Trigonal TaTiN2 from first principles

TaTiN2 was built from TaMoN2 (P321; itself made from TaN by substitution) by replacing Mo by Ti.

The geometry is from r2SCAN (500 eV cutoff) under symmetry constraints. Values from the hybrid HSE06 follow a separate relaxation.

Computing times, on virtual CPUs of a shared AMD EPYC server
Method | k-points | One run
r2SCAN | 7×7×6 | 47 s on 1 CPU
r2SCAN+SOC | 7×7×6 | 82 s on 2 CPUs
HSE06 | 7×7×6 | 63 s on 6 CPUs
HSEsol+SOC | 7×7×6 | 3.9 min on 16 CPUs
One run is the wall time to compute the 12-atom cell from scratch, at fixed geometry with those k-points, plus any analysis of its bands, orbitals and charges, which differs between methods.

The resistivity is only the part that phonons cause in a perfect, ordered crystal, by the Boltzmann equation with harmonic phonons and no thermal expansion. In tests, half of 74 compounds measured 1.1 to 2 times r2SCAN's value, or 1.2 to 2.1 times PBEsol's, in part from their defects. A quarter measured more, carbides often several times as much, and a few about a third less than was computed. Spin-orbit coupling is left out, and can matter with Ta: in tests with Ta, W, Re, Ir and Pt, leaving it out put the resistivity 4 to 36% low. The mean over directions is the inverse of the mean conductivity, and is near a polycrystal's value. HSE06 tends to make a metal's bands too wide and its moments too large, so a GGA is often nearer to measurement.

{"space_group": "P321 (No. 150)", "abc_angstrom": [5.137, 5.137, 5.732], "angles": [90, 90, 120], "sites": [["N", "3e", 0, 0.3926, 0], ["N", "3f", 0, 0.3894, 0.5], ["Ti", "2d", 0.6667, 0.3333, 0.2521], ["Ti", "1b", 0, 0, 0.5], ["Ta", "1a", 0, 0, 0], ["Ta", "2d", 0.3333, 0.6667, 0.2531]]}

Formation energy (eV/atom): r2SCAN gives −1.497, HSE06 gives −1.421
Volume per atom (Å³): r2SCAN gives 10.92, HSE06 gives 10.79
Resistivity from phonons at 300 K (mean over directions), in μΩ cm: r2SCAN gives 46.4

It has no band gap in r2SCAN, and the states at the Fermi level are mainly Ti d and Ta d. It has none in HSE06 or HSEsol+SOC either.

At 0 K, r2SCAN finds no imaginary vibration in a supercell of 96 atoms.